Relaxed structures: WTaS2Se2

One point defect at a time was put into WTaS2Se2: W-on-Ta antisite; S-on-W antisite. The perfect cell has 24 atoms. Its lattice was held, and the atoms relaxed.

A neutral W-on-Ta antisite in WTaS2Se2 (P-6m2), 24-atom cell, relaxed in PBE+D3(BJ) (VASP):
{"group": "P-6m2", "cell": {"a": 6.567, "c": 12.414}, "sites": [["S", "2g", 0, 0, 0.3767], ["S", "6n", 0.0001, 0.5, 0.3767], ["Se", "2i", "2/3", "1/3", 0.1437], ["Se", "6n", 0.1657, 0.3315, 0.1369], ["Ta", "3j", 0.5046, 0.0092, 0], ["W", "1a", 0, 0, 0], ["W", "1f", "2/3", "1/3", 0.5], ["W", "3k", 0.1666, 0.3333, 0.5]]}

A neutral S-on-W antisite in WTaS2Se2 (P-6m2), 24-atom cell, relaxed in PBE+D3(BJ) (VASP):
{"group": "Amm2", "cell": {"a": 12.414, "b": 6.567, "c": 11.374}, "sites": [["S", "2a", 0, 0, 0.4001], ["S", "4c", 0.1222, 0, 0.6626], ["S", "4c", 0.1233, 0, 0.156], ["S", "8f", 0.1246, 0.238, 0.9122], ["Se", "4c", 0.3604, 0, 0.8311], ["Se", "4c", 0.361, 0, 0.3308], ["Se", "8f", 0.3598, 0.2499, 0.5814], ["Ta", "2b", 0.5, 0, 0.1632], ["Ta", "2b", 0.5, 0, 0.6642], ["Ta", "4e", 0.5, 0.2499, 0.4153], ["W", "2a", 0, 0, 0.8296], ["W", "4d", 0, 0.2394, 0.0781]]}
